Pb3Se2S (Cmcm)

Pb3Se2S was built from PbS (P63/mmc) by replacing 66.7% of the S by Se in an ordered pattern.

How was it computed?
VASP relaxed the cell in r2SCAN, with PBE PAW potentials (S, Se, Pb_d), a 450 eV cutoff, Gaussian smearing of 0.02 eV. A copy was also relaxed with the hybrid HSE06 (VASP) and PBEsol (VASP).

Computing times, on virtual CPUs of a shared AMD EPYC server
Method | k-points | One run
r2SCAN (VASP) | 4×4×4 | 3.5 min on 4 CPUs
PBEsol (VASP) | 4×4×4 | 5.2 min on 1 CPU
mBJ (VASP) | 4×4×4 | 4.5 min on 1 CPU
HSE06 (VASP) | 2×2×2 | 3.5 min on 16 CPUs
r2SCAN0 (VASP) | 2×2×2 | 5.3 min on 16 CPUs
One run is the wall time to compute the 12-atom cell from scratch, at fixed geometry with those k-points, plus any analysis of its bands, orbitals and charges, which differs between methods. Semilocal runs correct the energies, forces and stresses of HSE06 (VASP) and r2SCAN0 (VASP) for a coarse k-mesh, and a single run's time leaves them out.

Spin-orbit coupling is left out of the properties listed below, though the crystal holds Pb. The formation energy's elemental references include the S8 molecule. The HSE06 k-mesh is coarse, which can put its gap about 0.05 eV off.

Where are the atoms?
The crystal is orthorhombic, Cmcm (No. 63), with a = 12.676 Å, b = 7.313 Å, c = 7.482 Å. Its sites are Se 8g (0.1691, 0.164, 1/4); S 4c (0, 0.671, 1/4); Pb 4a (0, 0, 0), 8e (0.3401, 0, 0).

What does the calculation predict?
Property | Method and value
Band gap (eV) | r2SCAN gives 0.19, HSE06 gives 0.24, PBEsol gives 0.00
Formation energy (eV/atom) | r2SCAN gives −0.617, HSE06 gives −0.529, PBEsol gives −0.484
Volume per atom (Å³) | r2SCAN gives 28.90, HSE06 gives 28.80, PBEsol gives 27.82
Bulk modulus (GPa) | r2SCAN gives 52, PBEsol gives 53

The r2SCAN gap is so narrow that the bands may be crossed or inverted. r2SCAN0 typically makes a semiconductor's gap 0.7 eV too wide. The hybrid r2SCAN0 in the program VASP disagrees on the band gap, giving 1.03 eV. mBJ in the program VASP disagrees on the band gap, giving 0.55 eV.

What is known of its stability?
The polar vibrations of monochalcogenides of Ge, Sn or Pb are sensitive to the pseudopotential, the basis and, with a narrow gap or none, the k-mesh. Under one functional, two programs can differ on them by tens of cm⁻¹, and even on whether the cell is stable, so a difference between methods needn't come from the functional. At 0 K, PBEsol finds no imaginary vibration at the zone centre, though the machine-learned potential MACE-MPA-0 finds it unstable, with imaginary vibration at the zone centre (down to 38i cm⁻¹). Its r2SCAN energy of mixing from PbS and PbSe in the P63/mmc structure is +5 meV/atom.